Relaxed structures: Li4Ag2InBi

One point defect at a time was put into Li4Ag2InBi: Bi-on-Li antisite (site 4 of 4); Ag vacancy (next to 1 Bi, 3 In and 10 Li); Li-on-Ag antisite (next to 1 Bi, 3 In and 10 Li). The perfect cell has 32 atoms. Its lattice was held, and the atoms relaxed.

A neutral Bi-on-Li antisite (site 4 of 4) in Li4Ag2InBi (R3m), 32-atom cell, relaxed in PBEsol:
{"group": "R3m", "cell": {"a": 9.287, "c": 23.076}, "sites": [["Ag", "3a", 0, 0, 0.1138], ["Ag", "3a", 0, 0, 0.6145], ["Ag", "9b", 0.1676, 0.3351, 0.4563], ["Ag", "9b", 0.1677, 0.3353, 0.9663], ["Bi", "3a", 0, 0, 0.4947], ["Bi", "3a", 0, 0, 0.7368], ["Bi", "9b", 0.1733, 0.3466, 0.8404], ["In", "3a", 0, 0, 0.9934], ["In", "9b", 0.0003, 0.5002, 0.9982], ["Li", "3a", 0, 0, 0.2469], ["Li", "3a", 0, 0, 0.3708], ["Li", "3a", 0, 0, 0.8686], ["Li", "9b", 0.1686, 0.3372, 0.085], ["Li", "9b", 0.1719, 0.3438, 0.5861], ["Li", "9b", 0.1723, 0.3446, 0.2118], ["Li", "9b", 0.1773, 0.3546, 0.7095]]}

A neutral Ag vacancy (next to 1 Bi, 3 In and 10 Li) in Li4Ag2InBi (R3m), 32-atom cell, relaxed in PBEsol:
{"group": "R3m", "cell": {"a": 9.287, "c": 23.076}, "sites": [["Ag", "3a", 0, 0, 0.1197], ["Ag", "9b", 0.0007, 0.5004, 0.6284], ["Ag", "9b", 0.0021, 0.5011, 0.1177], ["Bi", "3a", 0, 0, 0.5077], ["Bi", "9b", 0.0029, 0.5015, 0.5019], ["In", "3a", 0, 0, 0.999], ["In", "9b", 0.1688, 0.3375, 0.3304], ["Li", "3a", 0, 0, 0.2524], ["Li", "3a", 0, 0, 0.3798], ["Li", "3a", 0, 0, 0.7459], ["Li", "3a", 0, 0, 0.8778], ["Li", "9b", 0.008, 0.504, 0.8742], ["Li", "9b", 0.0093, 0.5046, 0.2509], ["Li", "9b", 0.1671, 0.3343, 0.0829], ["Li", "9b", 0.1704, 0.3407, 0.7099]]}

A neutral Li-on-Ag antisite (next to 1 Bi, 3 In and 10 Li) in Li4Ag2InBi (R3m), 32-atom cell, relaxed in PBEsol:
{"group": "R3m", "cell": {"a": 9.287, "c": 23.076}, "sites": [["Ag", "3a", 0, 0, 0.1184], ["Ag", "9b", 0.1668, 0.3335, 0.4518], ["Ag", "9b", 0.1668, 0.3337, 0.9622], ["Bi", "3a", 0, 0, 0.5037], ["Bi", "9b", 0.0003, 0.5001, 0.5022], ["In", "3a", 0, 0, 0.9982], ["In", "9b", 0.167, 0.334, 0.3317], ["Li", "3a", 0, 0, 0.2524], ["Li", "3a", 0, 0, 0.3776], ["Li", "3a", 0, 0, 0.6247], ["Li", "3a", 0, 0, 0.7507], ["Li", "3a", 0, 0, 0.8764], ["Li", "9b", 0.0026, 0.5013, 0.8766], ["Li", "9b", 0.1675, 0.335, 0.083], ["Li", "9b", 0.1685, 0.337, 0.7088], ["Li", "9b", 0.1696, 0.3392, 0.583]]}
